Relaxed structures: Mg2Zn3Se3Te2

In Mg2Zn3Se3Te2, a fraction x of the Te atoms was replaced by S. Every composition used one cell of 10 atoms with 2 of these sites, and the atoms and the lattice relaxed.

Mg2Zn3Se3TeS (Cm), relaxed in PBEsol:
{"group": "Cm", "cell": {"a": 13.69, "b": 4.069, "c": 10.066, "beta": 120.46}, "sites": [["Mg", "2a", 0.1957, 0, 0.7848], ["Mg", "2a", 0.2805, 0.5, 0.1831], ["S", "2a", 0.0881, 0.5, 0.1423], ["Se", "2a", 0.0008, 0, 0.769], ["Se", "2a", 0.2041, 0, 0.5349], ["Se", "2a", 0.3024, 0.5, 0.9454], ["Te", "2a", 0.4119, 0, 0.3676], ["Zn", "2a", 0.0008, 0, 0.0132], ["Zn", "2a", 0.11, 0.5, 0.3875], ["Zn", "2a", 0.4059, 0, 0.6223]]}

Mg2Zn3Se3S2 (Cm), relaxed in PBEsol:
{"group": "Cm", "cell": {"a": 13.218, "b": 3.981, "c": 9.768, "beta": 119.27}, "sites": [["Mg", "2a", 0.2017, 0, 0.7934], ["Mg", "2a", 0.3011, 0.5, 0.2188], ["S", "2a", 0.0945, 0.5, 0.1458], ["S", "2a", 0.4072, 0, 0.3626], ["Se", "2a", 0.1957, 0, 0.5279], ["Se", "2a", 0.3079, 0.5, 0.9621], ["Se", "2a", 0.4948, 0.5, 0.7514], ["Zn", "2a", 0.0059, 0, 0.0096], ["Zn", "2a", 0.0907, 0.5, 0.3822], ["Zn", "2a", 0.4005, 0, 0.5963]]}
